Relaxed structures: Ga3AlAs4

In Ga3AlAs4, every As atom was replaced by P or Sb. Each began in the structure of Ga3AlAs4, and the atoms and the lattice relaxed within its symmetry.

Ga3AlAs4 (P-43m), relaxed in PBEsol (VASP):
{"group": "P-43m", "cell": {"a": 5.667}, "sites": [["Al", "1a", 0, 0, 0], ["As", "4e", 0.25, 0.25, 0.75], ["Ga", "3c", 0, 0.5, 0.5]]}

Ga3AlAs4 (P-43m), relaxed in LDA (GPAW):
{"group": "P-43m", "cell": {"a": 5.633}, "sites": [["Al", "1a", 0, 0, 0], ["As", "4e", 0.2496, 0.2496, 0.7504], ["Ga", "3c", 0, 0.5, 0.5]]}

Ga3AlSb4 (P-43m), relaxed in LDA (GPAW):
{"group": "P-43m", "cell": {"a": 6.059}, "sites": [["Al", "1a", 0, 0, 0], ["Ga", "3c", 0, 0.5, 0.5], ["Sb", "4e", 0.2508, 0.2508, 0.7492]]}

Ga3AlP4 (P-43m), held on the lattice of Ga3AlAs4, relaxed in PBEsol (VASP):
{"group": "P-43m", "cell": {"a": 5.667}, "sites": [["Al", "1a", 0, 0, 0], ["Ga", "3c", 0, 0.5, 0.5], ["P", "4e", 0.2499, 0.2499, 0.7501]]}

Ga3AlP4 (P-43m), held on the lattice of Ga3AlAs4, relaxed in LDA (GPAW):
{"group": "P-43m", "cell": {"a": 5.633}, "sites": [["Al", "1a", 0, 0, 0], ["Ga", "3c", 0, 0.5, 0.5], ["P", "4e", 0.2494, 0.2494, 0.7506]]}
